Relaxed structures: Mn4GeC2As

In Mn4GeC2As, every Ge atom was replaced by Si or Sn. Each began in the structure of Mn4GeC2As, and the atoms and the lattice relaxed within its symmetry.

Mn4GeC2As (P-6m2), spin-polarized, relaxed in PBEsol (VASP):
{"group": "P-6m2", "cell": {"a": 2.961, "c": 11.329}, "sites": [["As", "1d", "1/3", "2/3", 0.5], ["C", "2i", "2/3", "1/3", 0.2517], ["Ge", "1a", 0, 0, 0], ["Mn", "2g", 0, 0, 0.3406], ["Mn", "2h", "1/3", "2/3", 0.1665]]}

Mn4GeC2As (P-6m2), spin-polarized, relaxed in LDA (our DFT code):
{"group": "P-6m2", "cell": {"a": 2.917, "c": 11.233}, "sites": [["As", "1d", "1/3", "2/3", 0.5], ["C", "2i", "2/3", "1/3", 0.2514], ["Ge", "1a", 0, 0, 0], ["Mn", "2g", 0, 0, 0.3395], ["Mn", "2h", "1/3", "2/3", 0.1666]]}

Mn4GeC2As (P-6m2), spin-polarized, relaxed in vdW-DF2 (VASP):
{"group": "P-6m2", "cell": {"a": 3.103, "c": 11.666}, "sites": [["As", "1d", "1/3", "2/3", 0.5], ["C", "2i", "2/3", "1/3", 0.2509], ["Ge", "1a", 0, 0, 0], ["Mn", "2g", 0, 0, 0.3373], ["Mn", "2h", "1/3", "2/3", 0.1667]]}

Mn4GeC2As (P-6m2), spin-polarized, relaxed in HSEsol (our DFT code) (doubtful):
{"group": "P-6m2", "cell": {"a": 3.033, "c": 12.129}, "sites": [["As", "1d", "1/3", "2/3", 0.5], ["C", "2i", "2/3", "1/3", 0.2554], ["Ge", "1a", 0, 0, 0], ["Mn", "2g", 0, 0, 0.3441], ["Mn", "2h", "1/3", "2/3", 0.1676]]}

Mn4GeC2As (P-6m2), spin-polarized, relaxed in HSE06 (our DFT code) (doubtful):
{"group": "P-6m2", "cell": {"a": 3.118, "c": 12.613}, "sites": [["As", "1d", "1/3", "2/3", 0.5], ["C", "2i", "2/3", "1/3", 0.2545], ["Ge", "1a", 0, 0, 0], ["Mn", "2g", 0, 0, 0.3431], ["Mn", "2h", "1/3", "2/3", 0.1651]]}

Mn4SiC2As (P-6m2), spin-polarized, not the ground state, relaxed in LDA (our DFT code) (doubtful):
{"group": "P-6m2", "cell": {"a": 2.88, "c": 11.242}, "sites": [["As", "1d", "1/3", "2/3", 0.5], ["C", "2i", "2/3", "1/3", 0.2488], ["Mn", "2g", 0, 0, 0.3359], ["Mn", "2h", "1/3", "2/3", 0.1595], ["Si", "1a", 0, 0, 0]]}

Mn4SiC2As (P-6m2), spin-polarized, not the ground state, relaxed in r2SCAN (our DFT code) (doubtful):
{"group": "P-6m2", "cell": {"a": 2.976, "c": 11.494}, "sites": [["As", "1d", "1/3", "2/3", 0.5], ["C", "2i", "2/3", "1/3", 0.2477], ["Mn", "2g", 0, 0, 0.3371], ["Mn", "2h", "1/3", "2/3", 0.1562], ["Si", "1a", 0, 0, 0]]}

Mn4SiC2As (P-6m2), spin-polarized, not the ground state, relaxed in HSEsol (our DFT code) (doubtful):
{"group": "P-6m2", "cell": {"a": 2.985, "c": 11.958}, "sites": [["As", "1d", "1/3", "2/3", 0.5], ["C", "2i", "2/3", "1/3", 0.2455], ["Mn", "2g", 0, 0, 0.3375], ["Mn", "2h", "1/3", "2/3", 0.1549], ["Si", "1a", 0, 0, 0]]}

Mn4SiC2As (P-6m2), spin-polarized, not the ground state, relaxed in HSE06 (our DFT code) (doubtful):
{"group": "P-6m2", "cell": {"a": 3.047, "c": 12.51}, "sites": [["As", "1d", "1/3", "2/3", 0.5], ["C", "2i", "2/3", "1/3", 0.2446], ["Mn", "2g", 0, 0, 0.334], ["Mn", "2h", "1/3", "2/3", 0.1532], ["Si", "1a", 0, 0, 0]]}

Mn4SnC2As (P-6m2), spin-polarized, not the ground state, relaxed in LDA (our DFT code):
{"group": "P-6m2", "cell": {"a": 2.993, "c": 11.435}, "sites": [["As", "1d", "1/3", "2/3", 0.5], ["C", "2i", "2/3", "1/3", 0.2607], ["Mn", "2g", 0, 0, 0.3491], ["Mn", "2h", "1/3", "2/3", 0.1852], ["Sn", "1a", 0, 0, 0]]}

Mn4SnC2As (P-6m2), spin-polarized, not the ground state, relaxed in vdW-DF2 (VASP):
{"group": "P-6m2", "cell": {"a": 3.162, "c": 12.268}, "sites": [["As", "1d", "1/3", "2/3", 0.5], ["C", "2i", "2/3", "1/3", 0.2647], ["Mn", "2g", 0, 0, 0.3494], ["Mn", "2h", "1/3", "2/3", 0.1931], ["Sn", "1a", 0, 0, 0]]}

Mn4SnC2As (P-6m2), spin-polarized, not the ground state, relaxed in r2SCAN (our DFT code) (doubtful):
{"group": "P-6m2", "cell": {"a": 3.082, "c": 12.221}, "sites": [["As", "1d", "1/3", "2/3", 0.5], ["C", "2i", "2/3", "1/3", 0.2681], ["Mn", "2g", 0, 0, 0.351], ["Mn", "2h", "1/3", "2/3", 0.1893], ["Sn", "1a", 0, 0, 0]]}

Mn4SnC2As (P-6m2), spin-polarized, not the ground state, relaxed in HSEsol (our DFT code) (doubtful):
{"group": "P-6m2", "cell": {"a": 3.094, "c": 12.714}, "sites": [["As", "1d", "1/3", "2/3", 0.5], ["C", "2i", "2/3", "1/3", 0.2674], ["Mn", "2g", 0, 0, 0.3528], ["Mn", "2h", "1/3", "2/3", 0.1864], ["Sn", "1a", 0, 0, 0]]}

Mn4SnC2As (P-6m2), spin-polarized, not the ground state, relaxed in HSE06 (our DFT code) (doubtful):
{"group": "P-6m2", "cell": {"a": 3.225, "c": 13.02}, "sites": [["As", "1d", "1/3", "2/3", 0.5], ["C", "2i", "2/3", "1/3", 0.2687], ["Mn", "2g", 0, 0, 0.3564], ["Mn", "2h", "1/3", "2/3", 0.1855], ["Sn", "1a", 0, 0, 0]]}

Mn4SnC2As (P-6m2), held on the lattice of Mn4GeC2As, spin-polarized, relaxed in PBEsol (VASP):
{"group": "P-6m2", "cell": {"a": 2.962, "c": 11.329}, "sites": [["As", "1d", "1/3", "2/3", 0.5], ["C", "2i", "2/3", "1/3", 0.2603], ["Mn", "2g", 0, 0, 0.35], ["Mn", "2h", "1/3", "2/3", 0.1822], ["Sn", "1a", 0, 0, 0]]}

Mn4SnC2As (P-6m2), held on the lattice of Mn4GeC2As, spin-polarized, relaxed in LDA (our DFT code) (doubtful):
{"group": "P-6m2", "cell": {"a": 2.917, "c": 11.232}, "sites": [["As", "1d", "1/3", "2/3", 0.5], ["C", "2i", "2/3", "1/3", 0.2593], ["Mn", "2g", 0, 0, 0.3484], ["Mn", "2h", "1/3", "2/3", 0.1817], ["Sn", "1a", 0, 0, 0]]}

Mn4SnC2As (P-6m2), held on the lattice of Mn4GeC2As, spin-polarized, relaxed in r2SCAN (our DFT code) (doubtful):
{"group": "P-6m2", "cell": {"a": 3.013, "c": 11.629}, "sites": [["As", "1d", "1/3", "2/3", 0.5], ["C", "2i", "2/3", "1/3", 0.2636], ["Mn", "2g", 0, 0, 0.3506], ["Mn", "2h", "1/3", "2/3", 0.1822], ["Sn", "1a", 0, 0, 0]]}

Mn4SnC2As (P-6m2), held on the lattice of Mn4GeC2As, spin-polarized, relaxed in HSEsol (our DFT code) (doubtful):
{"group": "P-6m2", "cell": {"a": 3.033, "c": 12.124}, "sites": [["As", "1d", "1/3", "2/3", 0.5], ["C", "2i", "2/3", "1/3", 0.2671], ["Mn", "2g", 0, 0, 0.3539], ["Mn", "2h", "1/3", "2/3", 0.1833], ["Sn", "1a", 0, 0, 0]]}

Mn4SnC2As (P-6m2), held on the lattice of Mn4GeC2As, spin-polarized, relaxed in HSE06 (our DFT code) (doubtful):
{"group": "P-6m2", "cell": {"a": 3.127, "c": 12.494}, "sites": [["As", "1d", "1/3", "2/3", 0.5], ["C", "2i", "2/3", "1/3", 0.2668], ["Mn", "2g", 0, 0, 0.3545], ["Mn", "2h", "1/3", "2/3", 0.1825], ["Sn", "1a", 0, 0, 0]]}
